Relaxed structures from a DFT study of P on O's site in HfO2 (P42/nmc)

They can include metastable forms and reference structures, such as a clean host or a free molecule. Learned potentials proposed many of the starting structures, and made any amorphous part.

A periodic cell (Hf20O39P, charge +3), relaxed in r2SCAN:
60
Lattice="3.5764 7.1528 -5.2019 3.5764 7.1528 5.2019 7.1528 -3.5764 -5.2019" pbc="T T T"
O 9.834 2.871 -8.128
O 8.023 4.602 -7.627
Hf 9.887 4.445 -6.578
Hf 6.293 4.608 -6.499
O 9.948 6.271 -5.852
O 9.693 2.686 -5.557
O 13.348 9.781 -5.508
O 6.256 2.779 -5.441
O 6.005 6.432 -5.324
O 7.965 4.617 -5.071
O 8.127 8.012 -5.026
O 8.013 0.925 -4.866
O 4.411 4.387 -4.787
O 11.577 8.035 -4.814
P 7.013 -1.868 -4.747
Hf 7.958 2.845 -4.035
Hf 11.668 9.9 -3.958
Hf 4.495 2.533 -3.866
Hf 11.669 6.199 -3.859
Hf 7.969 6.292 -3.879
Hf 8.197 9.748 -3.938
Hf 4.473 6.113 -3.777
Hf 8.529 -0.551 -3.546
O 6.34 -1.154 -3.411
O 9.798 5.947 -3.202
O 9.735 2.796 -3.018
O 6.233 2.606 -2.821
O 9.878 9.878 -2.785
O 2.776 2.605 -2.705
O 6.227 6.297 -2.736
O 6.656 9.897 -2.565
O 7.843 4.447 -2.496
O 4.586 0.731 -2.413
O 8.158 7.925 -2.399
O 4.619 8.236 -2.4
O 11.648 7.952 -2.283
O 8.156 0.87 -2.174
O 4.406 4.618 -2.234
O 8.054 11.926 -2.159
Hf 9.651 4.284 -1.597
Hf 2.812 0.909 -1.363
Hf 6.216 4.525 -1.259
Hf 6.339 8.021 -1.272
Hf 9.884 8.206 -1.302
Hf 6.33 0.995 -1.248
Hf 2.626 4.393 -1.168
Hf 6.383 11.533 -1.061
O 9.885 6.201 -0.705
O 6.241 2.739 -0.195
O 6.247 6.269 -0.154
O 6.248 9.729 -0.074
O 2.704 2.61 -0.042
O 7.997 4.491 0.131
O 8.154 7.996 0.193
O 4.421 7.991 0.271
O 4.406 4.463 0.384
Hf 7.868 6.234 1.287
Hf 4.433 6.257 1.373
O 6.234 6.36 2.424
O 4.482 8.049 3.05

A periodic cell (Hf20O39P, charge +4, atomic moments summing to 0.8 μB), relaxed in r2SCAN:
60
Lattice="3.5764 7.1528 -5.2019 3.5764 7.1528 5.2019 7.1528 -3.5764 -5.2019" pbc="T T T"
O 9.827 3.142 -8.306
O 7.904 4.572 -7.52
Hf 9.839 4.481 -6.548
Hf 6.194 4.569 -6.422
O 10.058 6.307 -5.668
O 13.777 9.8 -5.711
O 9.885 2.676 -5.644
O 6.286 2.691 -5.407
O 6.084 6.446 -5.343
O 8.018 4.59 -4.971
O 8.197 8.115 -4.96
O 8.107 0.964 -4.897
O 4.525 4.386 -4.926
O 11.749 8.119 -4.9
P 6.548 -2.192 -4.539
Hf 7.909 2.806 -3.953
Hf 4.469 2.585 -3.949
Hf 4.443 6.169 -3.919
Hf 11.675 6.196 -3.926
Hf 7.98 6.34 -3.853
Hf 8.121 9.819 -3.795
Hf 11.544 9.824 -3.792
Hf 8.334 -0.681 -3.674
O 6.229 -1.212 -3.237
O 9.77 2.762 -3.069
O 9.829 6.216 -3.036
O 6.154 2.708 -2.752
O 6.208 6.282 -2.784
O 2.812 2.658 -2.725
O 9.816 9.774 -2.727
O 6.446 9.866 -2.658
O 7.906 4.474 -2.392
O 4.299 4.706 -2.386
O 8.071 11.677 -2.386
O 4.6 0.694 -2.348
O 8.048 0.858 -2.295
O 8.067 7.958 -2.319
O 11.684 8.126 -2.341
O 4.567 8.216 -2.292
Hf 9.812 4.347 -1.712
Hf 2.784 0.914 -1.4
Hf 6.086 4.51 -1.44
Hf 9.862 8.08 -1.296
Hf 2.609 4.327 -1.165
Hf 6.258 7.979 -1.242
Hf 6.313 11.547 -1.204
Hf 6.343 1.051 -1.131
O 10.108 6.159 -0.466
O 2.479 2.497 -0.074
O 6.462 2.881 -0.123
O 6.306 6.109 -0.142
O 6.297 9.766 -0.127
O 4.351 4.329 0.191
O 8.138 7.953 0.248
O 4.544 7.971 0.294
O 8.503 4.559 0.368
Hf 4.391 6.141 1.202
Hf 7.775 6.305 1.427
O 6.096 6.365 2.447
O 4.533 8.215 2.903

A periodic cell (Hf20O39P, charge +6, atomic moments summing to 0.7 μB), relaxed in r2SCAN:
60
Lattice="3.5764 7.1528 -5.2019 3.5764 7.1528 5.2019 7.1528 -3.5764 -5.2019" pbc="T T T"
O 9.867 3.232 -8.32
O 7.833 4.483 -7.44
Hf 6.045 4.547 -6.483
Hf 9.649 4.495 -6.34
O 9.801 2.632 -5.554
O 10.139 6.347 -5.574
O 6.777 -1.38 -5.427
O 6.212 2.777 -5.34
O 6.212 6.315 -5.283
O 7.911 0.991 -5.038
O 8.09 8.098 -4.957
O 11.843 8.248 -5.017
O 8.264 4.6 -4.842
P 6.514 -2.68 -4.283
Hf 11.662 6.193 -4.064
Hf 4.449 2.76 -3.94
Hf 7.821 2.806 -3.881
Hf 4.638 6.004 -3.905
O 4.548 8.07 -3.885
Hf 8.157 -0.605 -3.842
Hf 7.958 9.838 -3.821
Hf 7.856 6.358 -3.75
Hf 11.426 9.813 -3.732
O 6.294 -1.449 -3.096
O 9.706 2.682 -2.87
O 9.815 6.36 -2.885
O 2.764 2.568 -2.706
O 9.702 9.764 -2.667
O 6.1 2.65 -2.632
O 6.216 9.864 -2.643
O 4.244 4.562 -2.464
O 6.108 6.432 -2.516
O 7.971 11.657 -2.494
O 7.907 0.87 -2.41
O 11.686 8.181 -2.414
O 4.606 0.578 -2.273
O 7.874 4.545 -2.334
O 8.018 8.028 -2.326
Hf 9.826 4.529 -1.824
Hf 2.821 0.88 -1.383
Hf 6.031 4.489 -1.398
Hf 6.195 11.519 -1.355
Hf 9.865 8.146 -1.336
Hf 2.598 4.316 -1.192
Hf 6.302 1.087 -1.096
Hf 6.455 7.903 -1.022
O 10.422 3.279 -0.257
O 2.523 2.581 -0.09
O 4.485 7.927 -0.099
O 6.252 9.754 -0.109
O 6.367 2.866 -0.027
O 6.345 6.063 0.018
O 7.818 11.598 0.043
O 4.337 4.38 0.137
O 8.156 7.923 0.266
O 8.493 4.466 0.476
Hf 4.345 6.206 1.196
Hf 7.822 6.227 1.53
O 6.088 6.322 2.539
O 4.458 8.099 2.479

A periodic cell (Hf48O95P, charge -1), relaxed in r2SCAN:
144
Lattice="0 -7.1528 10.4038 7.1528 -10.7293 0 7.1528 10.7293 0" pbc="T T T"
P 0.8 1.047 0.151
O 8.07 -6.456 0.334
O 4.551 -2.806 0.279
O 8.014 -2.838 0.343
O 11.452 -2.741 0.315
O 8 0.838 0.305
O 4.629 4.493 0.334
O 7.979 4.498 0.256
O 7.94 8.22 0.278
O 4.14 -6.198 0.357
O 4.827 0.795 0.399
O 11.196 0.843 0.388
Hf 4.504 -1.007 1.24
Hf 4.542 2.607 1.213
Hf 11.556 2.648 1.205
Hf 8.053 2.679 1.232
Hf 8.061 6.303 1.194
Hf 8.079 -4.618 1.289
Hf 11.674 -4.484 1.338
Hf 8.051 -1.002 1.276
Hf 11.631 -0.926 1.276
Hf 4.496 -4.51 1.396
Hf 0.948 -0.969 1.519
Hf 8.057 -7.906 1.762
O 2.65 -4.218 2.231
O 6.126 -7.823 2.33
O 9.839 -4.455 2.335
O 6.264 -0.861 2.333
O 9.826 -0.881 2.312
O 13.401 -0.81 2.315
O 6.302 2.798 2.297
O 9.813 2.774 2.314
O 6.323 6.474 2.268
O 9.98 -7.83 2.357
O 6.312 -4.465 2.35
O 2.777 -0.798 2.357
O 8.086 4.616 2.787
O 4.512 -2.644 2.899
O 8.059 -2.602 2.894
O 11.632 -2.625 2.906
O 8.066 0.951 2.858
O 11.639 0.954 2.895
O 4.498 1.061 2.93
O 4.58 4.714 2.943
O 8.071 -6.168 3.008
O 4.412 -6.014 2.967
O 0.918 -2.512 2.999
O 8.072 -9.651 3.066
Hf 2.638 -6.301 3.89
Hf 9.975 -6.167 3.911
Hf 2.725 -2.683 3.943
Hf 13.408 -2.704 3.929
Hf 6.291 -2.602 3.888
Hf 9.843 -2.631 3.87
Hf 6.297 0.902 3.851
Hf 9.838 0.885 3.86
Hf 6.368 4.448 3.861
Hf 6.211 -9.836 3.982
Hf 6.192 -6.158 3.962
Hf 2.769 0.935 3.981
O 6.327 -11.618 4.926
O 6.295 -7.993 4.922
O 2.688 -4.484 4.872
O 6.211 -4.357 4.945
O 9.885 -4.401 4.944
O 10.003 -0.884 4.884
O 2.668 -0.843 4.943
O 6.21 -0.844 4.926
O 6.363 2.671 4.87
O 9.91 2.658 4.889
O 6.4 6.235 4.861
O 9.796 -7.959 4.952
O 8.11 4.429 5.349
O 8.116 0.847 5.443
O 4.607 -9.826 5.514
O 4.547 -6.239 5.513
O 11.615 -6.25 5.481
O 7.973 -6.143 5.525
O 0.95 -2.672 5.546
O 11.752 -2.704 5.503
O 4.385 -2.641 5.502
O 8.059 -2.61 5.461
O 4.39 0.947 5.509
O 8.035 -9.784 5.592
Hf 0.872 -4.489 6.419
Hf 8.001 2.665 6.425
Hf 8.027 -11.569 6.51
Hf 4.538 -8.028 6.513
Hf 11.454 -8.014 6.539
Hf 7.998 -7.932 6.472
Hf 11.499 -4.453 6.516
Hf 4.489 -4.425 6.494
Hf 7.987 -4.379 6.532
Hf 4.396 -0.86 6.529
Hf 7.981 -0.877 6.54
Hf 11.613 -0.903 6.508
O 2.702 -8.068 7.45
O 2.686 -4.587 7.449
O 13.355 -4.549 7.418
O 6.163 2.696 7.419
O 6.257 -11.756 7.532
O 9.792 -11.712 7.544
O 6.298 -8.116 7.55
O 6.234 -4.358 7.522
O 9.757 -4.308 7.514
O 6.201 -0.804 7.502
O 9.802 -0.833 7.455
O 9.717 -8.115 7.554
O 0.851 -6.362 7.82
O 11.419 -6.264 8.034
O 8.037 -13.653 8.137
O 4.49 -9.911 8.081
O 4.561 -6.333 8.077
O 8.01 -6.221 8.079
O 4.444 -2.668 8.085
O 7.981 -2.567 8.07
O 11.565 -2.642 8.086
O 4.376 0.861 8.088
O 7.993 0.992 8.06
O 8.008 -10.061 8.172
Hf 13.334 -6.288 8.844
Hf 2.655 -6.31 8.882
Hf 6.224 -13.515 9.033
Hf 2.673 -9.798 9.02
Hf 2.676 -2.813 9.106
Hf 6.218 -2.685 9.137
Hf 9.776 -2.664 9.11
Hf 6.188 0.933 9.066
Hf 6.245 -10.006 9.153
Hf 9.776 -9.974 9.158
Hf 6.268 -6.371 9.183
Hf 9.73 -6.349 9.196
O 5.655 -15.229 9.904
O 12.928 -8.02 9.944
O 2.985 -8.065 10.032
O 3.187 -4.565 9.95
O 9.593 -0.805 10.013
O 9.776 -11.781 10.147
O 6.349 -8.202 10.115
O 9.621 -8.168 10.102
O 6.323 -4.491 10.083
O 9.66 -4.472 10.076
O 6.26 -0.824 10.088
O 6.259 -11.819 10.163

A periodic cell (Hf48O95P, charge +1), relaxed in r2SCAN:
144
Lattice="0 -7.1528 10.4038 7.1528 -10.7293 0 7.1528 10.7293 0" pbc="T T T"
O 8.162 -6.273 0.283
O 4.475 -6.238 0.316
O 4.654 -2.783 0.301
O 8.186 -2.683 0.31
O 11.619 -2.72 0.338
P 1.245 0.891 0.31
O 4.651 0.884 0.266
O 8.113 0.872 0.306
O 11.663 0.894 0.289
O 8.112 4.449 0.344
O 8.159 8.034 0.27
O 4.717 4.533 0.357
Hf 7.951 -4.435 1.287
Hf 4.353 -0.945 1.254
Hf 7.943 -0.916 1.335
Hf 11.506 -0.913 1.294
Hf 4.363 2.713 1.281
Hf 7.938 2.675 1.341
Hf 11.482 2.701 1.305
Hf 7.936 6.208 1.314
Hf 4.322 -4.49 1.37
Hf 11.522 -4.472 1.379
Hf 7.788 -7.797 1.51
Hf 0.632 -1.165 1.49
O 9.729 -7.95 2.285
O 6.173 -4.528 2.297
O 9.723 -4.55 2.339
O 2.547 -4.425 2.335
O 2.571 -1.032 2.259
O 9.754 -0.958 2.334
O 6.157 -0.922 2.313
O 6.165 2.62 2.333
O 9.739 2.631 2.317
O 6.191 6.229 2.344
O 13.2 -1.008 2.445
O 6.039 -7.965 2.467
O 4.316 0.875 2.849
O 7.901 -9.823 2.887
O 4.293 -6.191 2.9
O 4.381 -2.722 2.881
O 7.938 -2.715 2.876
O 7.942 0.829 2.892
O 11.526 0.866 2.868
O 4.399 4.456 2.935
O 7.91 -6.24 2.971
O 11.498 -2.816 2.958
O 0.752 -2.716 2.953
O 7.944 4.426 2.955
Hf 6.061 -6.197 3.929
Hf 9.742 -6.223 3.914
Hf 9.712 -2.689 3.909
Hf 2.59 -2.624 3.897
Hf 6.142 -2.646 3.873
Hf 6.109 0.894 3.859
Hf 9.73 0.868 3.887
Hf 2.545 0.959 3.874
Hf 6.108 -9.777 3.952
Hf 2.552 -6.23 3.979
Hf 13.255 -2.669 3.993
Hf 6.152 4.468 3.958
O 6.157 -11.565 4.946
O 9.735 -8.019 4.899
O 2.512 -4.413 4.893
O 6.132 -4.416 4.917
O 6.12 -0.895 4.89
O 9.887 -0.928 4.933
O 2.591 -0.81 4.883
O 6.3 2.651 4.944
O 9.703 2.657 4.872
O 6.181 -7.977 4.981
O 9.818 -4.452 4.95
O 13.423 -4.484 4.978
O 4.378 -6.214 5.45
O 4.431 -9.774 5.471
O 7.965 -9.777 5.488
O 11.642 -6.273 5.519
O 8.012 -6.199 5.518
O 8.028 -2.656 5.473
O 0.832 -2.58 5.496
O 4.332 -2.646 5.476
O 8.071 0.798 5.473
O 4.461 0.95 5.49
O 11.698 -2.7 5.567
O 8.057 4.477 5.686
Hf 8.108 2.584 6.435
Hf 8.091 -11.522 6.518
Hf 4.559 -7.999 6.51
Hf 8.082 -7.995 6.498
Hf 0.943 -4.354 6.455
Hf 4.553 -4.415 6.501
Hf 8.113 -4.431 6.516
Hf 4.527 -0.863 6.481
Hf 11.683 -0.843 6.473
Hf 11.696 -8.039 6.568
Hf 11.703 -4.484 6.573
Hf 8.13 -0.938 6.556
O 2.715 -7.762 7.426
O 6.286 -11.633 7.525
O 9.888 -11.577 7.509
O 6.328 -8.158 7.547
O 9.85 -8.053 7.505
O 2.717 -4.646 7.459
O 9.859 -4.411 7.535
O 6.33 -4.245 7.479
O 9.917 -0.915 7.548
O 6.305 -0.812 7.489
O 13.519 -4.662 7.597
O 6.361 2.856 7.578
O 4.492 -9.834 8.031
O 4.802 -6.215 7.956
O 8.115 -13.481 8.063
O 8.108 -9.896 8.114
O 8.07 -6.225 8.072
O 11.561 -6.244 8.089
O 11.724 -2.795 8.13
O 4.504 -2.622 8.06
O 8.117 -2.581 8.134
O 4.557 0.986 8.106
O 8.15 0.979 8.056
O 1 -6.251 9.004
Hf 3.087 -6.25 9.018
Hf 6.345 -13.427 9.117
Hf 2.757 -9.913 9.114
Hf 6.282 -9.863 9.077
Hf 9.89 -9.851 9.125
Hf 9.811 -6.264 9.125
Hf 6.292 -2.686 9.114
Hf 9.919 -2.701 9.118
Hf 2.739 -2.643 9.08
Hf 6.352 0.9 9.091
Hf 6.394 -6.302 9.215
Hf 13.248 -6.254 9.2
O 3.188 -8.134 9.902
O 3.191 -4.379 9.935
O 6.472 -11.661 10.072
O 9.939 -11.65 10.126
O 6.409 -8.099 10.132
O 9.931 -8.039 10.104
O 6.422 -4.472 10.097
O 9.909 -4.484 10.121
O 9.918 -0.912 10.146
O 6.436 -0.848 10.075
O 6.248 -15.151 10.235
O 13.387 -8.106 10.217

A periodic cell (Hf48O95P, charge +3), relaxed in r2SCAN:
144
Lattice="0 -7.1528 10.4038 7.1528 -10.7293 0 7.1528 10.7293 0" pbc="T T T"
P 0.994 0.771 0.03
O 8.072 -2.607 0.243
O 4.512 0.993 0.152
O 11.591 0.968 0.2
O 4.432 -6.168 0.265
O 8.233 -6.241 0.265
O 4.811 -2.739 0.344
O 11.627 -2.637 0.309
O 8.052 0.984 0.269
O 4.061 4.28 0.274
O 8.115 4.546 0.3
O 7.923 7.97 0.296
Hf 8.002 -4.386 1.236
Hf 4.466 -0.927 1.236
Hf 11.573 -0.815 1.245
Hf 11.561 -4.495 1.28
Hf 8.015 -0.839 1.288
Hf 8.06 2.767 1.332
Hf 11.585 2.778 1.257
Hf 4.426 -4.435 1.355
Hf 4.493 2.664 1.415
Hf 8.044 6.225 1.396
Hf 7.969 -7.812 1.459
Hf 0.762 -1.183 1.556
O 9.76 -4.598 2.289
O 6.253 -4.541 2.31
O 2.671 -1.024 2.26
O 9.822 -0.968 2.295
O 6.249 -0.884 2.293
O 9.83 2.648 2.302
O 6.237 6.188 2.3
O 6.158 -8.028 2.35
O 9.809 -8 2.386
O 2.656 -4.415 2.378
O 13.269 -1.037 2.417
O 6.276 2.646 2.359
O 8 -9.904 2.801
O 8.013 -2.729 2.825
O 11.603 0.83 2.816
O 4.429 0.882 2.815
O 7.98 -6.329 2.925
O 4.392 -6.243 2.87
O 11.553 -2.909 2.897
O 4.475 -2.707 2.892
O 8.048 0.838 2.861
O 4.493 4.438 2.855
O 0.845 -2.736 2.963
O 8.055 4.453 2.959
Hf 6.198 -9.851 3.883
Hf 9.834 -6.261 3.871
Hf 6.159 -6.25 3.897
Hf 2.705 -2.677 3.949
Hf 6.248 -2.704 3.873
Hf 9.781 -2.714 3.857
Hf 13.29 -2.711 3.943
Hf 9.827 0.839 3.863
Hf 2.636 0.929 3.855
Hf 6.249 0.862 3.88
Hf 6.23 4.475 3.93
Hf 2.678 -6.297 4.012
O 6.286 -11.627 4.931
O 6.197 -8.053 4.897
O 9.865 -8.049 4.924
O 6.186 -4.48 4.935
O 9.855 -4.482 4.923
O 13.53 -4.486 4.939
O 9.84 -0.956 4.898
O 6.228 -0.938 4.891
O 2.717 -0.837 4.884
O 9.804 2.599 4.891
O 6.345 2.667 4.919
O 2.668 -4.471 4.993
O 4.482 -9.891 5.416
O 8.055 -9.815 5.399
O 4.424 -6.283 5.449
O 11.665 -6.259 5.427
O 8.023 -2.727 5.434
O 4.537 0.91 5.447
O 8.041 -6.271 5.463
O 4.418 -2.687 5.481
O 11.7 -2.711 5.478
O 0.975 -2.638 5.501
O 8.02 0.809 5.451
O 8.143 4.441 5.721
Hf 4.573 -8.109 6.429
Hf 8.052 -11.558 6.464
Hf 8.073 -8.063 6.463
Hf 11.606 -8.049 6.472
Hf 4.496 -4.463 6.494
Hf 8.054 -4.503 6.46
Hf 11.588 -4.493 6.494
Hf 0.937 -4.388 6.485
Hf 8.039 -0.974 6.466
Hf 4.485 -0.874 6.452
Hf 11.658 -0.909 6.485
Hf 7.991 2.558 6.466
O 6.329 -8.345 7.428
O 9.858 -11.764 7.497
O 6.283 -11.702 7.489
O 9.82 -8.137 7.501
O 2.714 -7.963 7.453
O 13.429 -4.684 7.501
O 6.308 -4.406 7.537
O 9.789 -4.426 7.509
O 6.255 -0.927 7.49
O 9.834 -0.878 7.497
O 6.223 2.842 7.518
O 2.729 -4.736 7.634
O 4.783 -6.389 7.928
O 4.479 -9.911 8.041
O 8.021 -6.299 8.04
O 11.43 -6.243 7.981
O 8.064 -13.588 8.074
O 8.116 -9.981 8.061
O 4.457 -2.783 8.069
O 11.637 -2.731 8.056
O 8.079 -2.595 8.079
O 4.489 0.894 8.063
O 7.997 0.974 8.074
O 0.883 -6.49 8.788
Hf 3.075 -6.463 8.9
Hf 2.679 -9.892 8.972
Hf 6.28 -2.659 8.993
Hf 6.275 -13.37 9.052
Hf 6.297 -9.803 9.087
Hf 9.849 -9.722 9.088
Hf 9.743 -6.167 9.112
Hf 13.112 -6.173 9.051
Hf 9.866 -2.604 9.112
Hf 2.684 -2.504 9.066
Hf 6.361 -6.117 9.209
Hf 6.207 0.897 9.179
O 3.128 -8.211 9.972
O 6.154 -15.09 10.107
O 6.47 -11.661 10.061
O 9.888 -11.515 10.086
O 6.331 -7.967 10.063
O 9.846 -7.96 10.108
O 9.828 -4.398 10.105
O 6.017 -0.97 10.093
O 9.904 -0.796 10.137
O 13.361 -7.997 10.171
O 6.293 -4.333 10.189
O 2.116 -5.161 10.396

A periodic cell (Hf48O95P, atomic moments summing to 0.6 μB), relaxed in r2SCAN:
144
Lattice="0 -7.1528 10.4038 7.1528 -10.7293 0 7.1528 10.7293 0" pbc="T T T"
O 4.546 -6.265 0.305
O 8.23 -6.23 0.301
O 4.658 -2.77 0.331
O 8.21 -2.685 0.331
O 11.721 -2.682 0.348
O 4.746 0.897 0.332
O 8.138 0.862 0.329
O 11.669 0.932 0.277
O 8.136 4.466 0.308
O 8.189 8.062 0.317
P 1.366 0.87 0.398
O 4.748 4.528 0.366
Hf 4.38 -0.912 1.236
Hf 7.966 -4.43 1.316
Hf 11.518 -0.854 1.262
Hf 4.374 2.7 1.267
Hf 7.95 2.68 1.307
Hf 11.497 2.692 1.319
Hf 7.957 6.227 1.29
Hf 4.367 -4.498 1.363
Hf 11.538 -4.456 1.374
Hf 7.956 -0.912 1.355
Hf 7.824 -7.777 1.459
Hf 0.649 -1.143 1.554
O 9.735 -8.005 2.275
O 6.201 -4.575 2.306
O 9.737 -4.572 2.338
O 2.569 -4.466 2.33
O 2.62 -1.073 2.265
O 9.787 -0.983 2.323
O 6.166 -0.946 2.337
O 6.186 2.608 2.323
O 9.744 2.637 2.31
O 6.221 6.226 2.328
O 6.09 -8.012 2.429
O 13.175 -1.034 2.46
O 4.331 -6.235 2.89
O 4.412 -2.803 2.916
O 7.953 -2.733 2.889
O 4.326 0.845 2.875
O 7.96 0.808 2.918
O 11.528 0.872 2.874
O 4.411 4.435 2.92
O 7.953 4.414 2.878
O 7.904 -9.996 3.023
O 7.946 -6.283 2.979
O 11.506 -2.891 2.977
O 0.772 -2.72 2.989
Hf 2.556 -6.251 3.914
Hf 9.778 -6.262 3.925
Hf 6.104 -6.248 3.929
Hf 2.622 -2.698 3.908
Hf 6.165 -2.652 3.91
Hf 9.729 -2.697 3.92
Hf 2.561 0.877 3.925
Hf 6.115 0.889 3.861
Hf 9.737 0.891 3.922
Hf 6.183 4.439 3.918
Hf 6.11 -9.859 3.972
Hf 13.256 -2.718 4.002
O 9.74 -8.068 4.9
O 2.629 -4.476 4.908
O 6.197 -4.45 4.909
O 2.596 -0.906 4.907
O 6.22 -0.879 4.919
O 9.825 -0.918 4.924
O 6.228 2.646 4.933
O 9.784 2.686 4.868
O 6.198 -11.63 4.992
O 6.226 -8.052 4.968
O 9.804 -4.478 4.951
O 13.331 -4.53 4.958
O 4.445 -9.831 5.487
O 4.484 -6.255 5.457
O 11.554 -6.3 5.507
O 8.012 -6.244 5.533
O 0.839 -2.703 5.54
O 4.439 -2.65 5.487
O 8.03 -2.676 5.483
O 11.627 -2.696 5.545
O 4.421 0.894 5.486
O 8.101 0.892 5.526
O 8.018 4.471 5.495
O 8.02 -9.843 5.562
Hf 8.075 -11.629 6.526
Hf 11.632 -8.078 6.526
Hf 4.579 -8.039 6.493
Hf 8.068 -8.044 6.511
Hf 0.919 -4.478 6.532
Hf 4.572 -4.457 6.465
Hf 8.078 -4.463 6.516
Hf 11.622 -4.507 6.514
Hf 4.523 -0.888 6.533
Hf 8.089 -0.91 6.499
Hf 11.654 -0.89 6.54
Hf 8.077 2.675 6.512
O 2.759 -7.868 7.393
O 2.762 -4.519 7.437
O 6.29 -11.672 7.55
O 9.863 -11.611 7.52
O 9.836 -8.028 7.52
O 9.836 -4.428 7.544
O 6.31 -4.265 7.488
O 9.844 -0.822 7.534
O 6.317 -0.741 7.497
O 6.258 2.76 7.545
O 6.314 -8.136 7.567
O 13.4 -4.473 7.551
O 4.724 -6.207 7.986
O 8.104 -13.48 8.115
O 4.516 -9.883 8.058
O 8.093 -9.893 8.142
O 0.917 -6.205 8.125
O 8.055 -6.216 8.102
O 11.607 -6.217 8.092
O 8.097 -2.572 8.1
O 11.633 -2.647 8.113
O 4.537 -2.546 8.083
O 4.502 0.947 8.111
O 8.121 1.092 8.135
Hf 2.876 -6.234 8.87
Hf 6.277 -13.413 9.085
Hf 2.748 -9.871 9.114
Hf 6.278 -9.869 9.108
Hf 9.862 -9.849 9.133
Hf 9.828 -6.246 9.116
Hf 13.378 -6.233 9.084
Hf 6.298 -2.673 9.123
Hf 9.851 -2.677 9.122
Hf 2.748 -2.638 9.08
Hf 6.306 0.937 9.105
Hf 6.334 -6.306 9.211
O 3.253 -8.085 9.852
O 3.219 -4.393 9.902
O 6.458 -11.661 10.099
O 10.015 -11.627 10.13
O 6.427 -8.108 10.145
O 9.961 -8.035 10.095
O 6.463 -4.464 10.08
O 9.896 -4.461 10.123
O 9.944 -0.9 10.142
O 6.47 -0.836 10.065
O 6.361 -15.178 10.172
O 13.455 -8.015 10.197

A periodic cell (Hf48O95P, charge +2, atomic moments summing to 0.7 μB), relaxed in r2SCAN:
144
Lattice="0 -7.1528 10.4038 7.1528 -10.7293 0 7.1528 10.7293 0" pbc="T T T"
O 8.191 -6.123 0.248
O 4.612 0.924 0.219
O 11.704 0.972 0.224
O 4.525 -6.231 0.29
O 4.612 -2.737 0.278
O 11.75 -2.656 0.342
O 8.191 -2.624 0.269
O 8.122 0.883 0.276
O 4.575 4.488 0.288
O 8.147 4.456 0.314
O 8.116 8.006 0.276
P 1.182 0.865 0.36
Hf 4.394 -0.92 1.234
Hf 11.57 -0.82 1.238
Hf 4.383 -4.466 1.333
Hf 11.573 -4.443 1.319
Hf 7.976 -4.341 1.298
Hf 7.985 -0.882 1.338
Hf 4.348 2.717 1.303
Hf 7.976 2.693 1.325
Hf 11.532 2.746 1.32
Hf 7.979 6.182 1.318
Hf 7.852 -7.681 1.407
Hf 0.686 -1.224 1.577
O 2.629 -1.135 2.245
O 9.694 -8.064 2.288
O 9.76 -4.56 2.291
O 2.606 -4.495 2.328
O 6.213 -4.53 2.3
O 9.827 -0.979 2.298
O 6.191 -0.923 2.304
O 6.186 2.578 2.292
O 9.781 2.584 2.295
O 6.219 6.069 2.304
O 6.153 -8.004 2.404
O 13.204 -1.098 2.456
O 4.331 0.838 2.828
O 11.593 0.86 2.827
O 7.933 -10.047 2.908
O 4.359 -6.269 2.873
O 7.962 -6.235 2.947
O 4.44 -2.764 2.877
O 7.984 -2.703 2.853
O 7.991 0.802 2.88
O 4.394 4.354 2.893
O 7.996 4.365 2.94
O 11.557 -2.952 2.981
O 0.78 -2.8 2.96
Hf 6.146 0.902 3.832
Hf 6.165 -9.793 3.936
Hf 6.128 -6.202 3.921
Hf 9.78 -6.207 3.909
Hf 9.777 -2.68 3.882
Hf 2.662 -2.631 3.894
Hf 6.192 -2.64 3.88
Hf 9.79 0.878 3.874
Hf 2.569 0.966 3.888
Hf 6.172 4.478 3.91
Hf 2.608 -6.226 3.966
Hf 13.282 -2.652 4.024
O 6.201 -8 4.946
O 9.747 -8.001 4.893
O 2.585 -4.415 4.907
O 6.157 -4.418 4.908
O 9.826 -4.446 4.938
O 6.155 -0.875 4.891
O 9.917 -0.926 4.903
O 2.634 -0.827 4.876
O 6.303 2.652 4.923
O 9.757 2.658 4.871
O 6.192 -11.559 4.973
O 13.442 -4.489 4.951
O 4.44 -9.787 5.445
O 4.411 -6.221 5.43
O 8.025 -2.643 5.446
O 8.012 -9.778 5.475
O 11.64 -6.255 5.466
O 7.992 -6.194 5.495
O 0.85 -2.581 5.486
O 4.373 -2.634 5.458
O 8.092 0.814 5.461
O 4.447 0.962 5.461
O 11.706 -2.685 5.552
O 8.091 4.486 5.653
Hf 0.951 -4.353 6.435
Hf 4.513 -0.846 6.448
Hf 8.102 2.597 6.417
Hf 8.093 -11.529 6.516
Hf 4.546 -8.009 6.473
Hf 8.08 -7.992 6.479
Hf 11.701 -8.021 6.533
Hf 11.68 -4.478 6.533
Hf 4.534 -4.415 6.476
Hf 8.093 -4.416 6.488
Hf 8.088 -0.924 6.537
Hf 11.665 -0.841 6.478
O 2.71 -7.759 7.427
O 6.284 -11.625 7.537
O 9.901 -11.538 7.497
O 6.318 -8.148 7.52
O 9.851 -8.073 7.484
O 2.703 -4.694 7.467
O 9.845 -4.385 7.518
O 6.325 -4.254 7.464
O 9.885 -0.873 7.521
O 6.274 -0.849 7.501
O 6.366 2.966 7.542
O 13.517 -4.658 7.554
O 4.8 -6.2 7.934
O 4.474 -9.808 8.024
O 8.074 -6.225 8.048
O 11.526 -6.213 8.023
O 4.463 -2.692 8.046
O 8.132 -13.45 8.057
O 8.093 -9.882 8.096
O 11.714 -2.758 8.107
O 8.104 -2.569 8.108
O 4.59 1.048 8.094
O 8.1 1.011 8.069
Hf 3.118 -6.244 8.977
Hf 6.333 -13.344 9.091
Hf 2.733 -9.882 9.102
Hf 6.269 -9.817 9.061
Hf 9.888 -9.79 9.061
O 1.011 -6.275 9.109
Hf 9.803 -6.217 9.107
Hf 13.214 -6.193 9.101
Hf 6.273 -2.677 9.063
Hf 9.898 -2.68 9.1
Hf 2.748 -2.614 9.127
Hf 6.404 -6.265 9.192
Hf 6.328 0.916 9.166
O 3.107 -8.083 9.927
O 2.936 -4.435 10.035
O 6.408 -11.597 10.097
O 10.023 -11.562 10.083
O 6.367 -8.06 10.13
O 9.993 -7.998 10.079
O 9.909 -4.456 10.113
O 6.426 -4.446 10.079
O 6.362 -0.879 10.093
O 9.934 -0.891 10.121
O 6.364 -15.114 10.17
O 13.456 -7.994 10.223
